Relaxed structures: HfZrS3Se

In HfZrS3Se, a fraction x of the Hf atoms was replaced by Ti. Every composition used one cell of 12 atoms with 2 of these sites, and the atoms and the lattice relaxed.

HfZrS3Se (Pm), relaxed in optPBE-vdW (VASP):
{"group": "Pm", "cell": {"a": 6.112, "b": 3.707, "c": 6.414, "beta": 90.17}, "sites": [["Hf", "1a", 0.9918, 0, 0.4971], ["S", "1a", 0.2314, 0, 0.17], ["S", "1a", 0.7611, 0, 0.8294], ["S", "1b", 0.7591, 0.5, 0.3365], ["Se", "1b", 0.2613, 0.5, 0.6655], ["Zr", "1b", 0.9952, 0.5, 0.0015]]}

HfTiZr2S6Se2 (Cm), relaxed in rVV10 (our DFT code):
{"group": "Cm", "cell": {"a": 11.839, "b": 7.336, "c": 8.66, "beta": 132.86}, "sites": [["Hf", "2a", 0.2456, 0, 0.5041], ["S", "2a", 0.0316, 0, 0.8242], ["S", "2a", 0.0353, 0.5, 0.8292], ["S", "2a", 0.4592, 0.5, 0.1695], ["S", "2a", 0.4709, 0, 0.1839], ["S", "4b", 0.207, 0.2578, 0.6601], ["Se", "4b", 0.3037, 0.257, 0.3404], ["Ti", "2a", 0.2447, 0.5, 0.4967], ["Zr", "4b", 0.4957, 0.2518, 0.9958]]}

HfTiZr2S6Se2 (Cm), relaxed in r2SCAN+D3(BJ) (our DFT code):
{"group": "Cm", "cell": {"a": 11.85, "b": 7.262, "c": 8.626, "beta": 133.21}, "sites": [["Hf", "2a", 0.2464, 0, 0.5029], ["S", "2a", 0.0284, 0, 0.8219], ["S", "2a", 0.034, 0.5, 0.8298], ["S", "2a", 0.4612, 0.5, 0.1702], ["S", "2a", 0.4717, 0, 0.1827], ["S", "4b", 0.2082, 0.2582, 0.6584], ["Se", "4b", 0.3009, 0.2565, 0.3397], ["Ti", "2a", 0.2489, 0.5, 0.502], ["Zr", "4b", 0.4955, 0.2502, 0.9972]]}

HfTiZr2S6Se2 (Cm), relaxed in optPBE-vdW (VASP):
{"group": "Cm", "cell": {"a": 12.146, "b": 7.317, "c": 8.762, "beta": 133.72}, "sites": [["Hf", "2a", 0.2462, 0, 0.5034], ["S", "2a", 0.0273, 0, 0.823], ["S", "2a", 0.0323, 0.5, 0.8298], ["S", "2a", 0.4626, 0.5, 0.17], ["S", "2a", 0.4733, 0, 0.1825], ["S", "4b", 0.2099, 0.2577, 0.6586], ["Se", "4b", 0.2999, 0.2563, 0.3397], ["Ti", "2a", 0.2481, 0.5, 0.5009], ["Zr", "4b", 0.4954, 0.2505, 0.9969]]}

TiZrS3Se (Pm), relaxed in HSE06+D3 (VASP):
{"group": "Pm", "cell": {"a": 6.006, "b": 3.564, "c": 6.17, "beta": 90.24}, "sites": [["S", "1a", 0.7657, 0, 0.3482], ["S", "1b", 0.2322, 0.5, 0.1797], ["S", "1b", 0.7598, 0.5, 0.8164], ["Se", "1a", 0.2558, 0, 0.6558], ["Ti", "1b", 0.9947, 0.5, 0.4969], ["Zr", "1a", 0.9918, 0, 0.003]]}

TiZrS3Se (Pm), relaxed in rVV10 (our DFT code):
{"group": "Pm", "cell": {"a": 5.882, "b": 3.617, "c": 6.257, "beta": 90.11}, "sites": [["S", "1a", 0.2413, 0, 0.1783], ["S", "1a", 0.7515, 0, 0.8182], ["S", "1b", 0.7569, 0.5, 0.3474], ["Se", "1b", 0.2662, 0.5, 0.6556], ["Ti", "1a", 0.9913, 0, 0.4972], ["Zr", "1b", 0.9929, 0.5, 0.0034]]}

TiZrS3Se (Pm), relaxed in r2SCAN+D3(BJ) (our DFT code):
{"group": "Pm", "cell": {"a": 5.871, "b": 3.579, "c": 6.196, "beta": 90.11}, "sites": [["S", "1a", 0.2388, 0, 0.1786], ["S", "1a", 0.754, 0, 0.8177], ["S", "1b", 0.7598, 0.5, 0.3478], ["Se", "1b", 0.2616, 0.5, 0.6555], ["Ti", "1a", 0.9933, 0, 0.4971], ["Zr", "1b", 0.9925, 0.5, 0.0032]]}

TiZrS3Se (Pm), relaxed in optPBE-vdW (VASP):
{"group": "Pm", "cell": {"a": 6.03, "b": 3.608, "c": 6.244, "beta": 90.06}, "sites": [["S", "1a", 0.2348, 0, 0.1778], ["S", "1a", 0.7576, 0, 0.8185], ["S", "1b", 0.7633, 0.5, 0.3476], ["Se", "1b", 0.2593, 0.5, 0.6557], ["Ti", "1a", 0.9924, 0, 0.4972], ["Zr", "1b", 0.9925, 0.5, 0.0033]]}
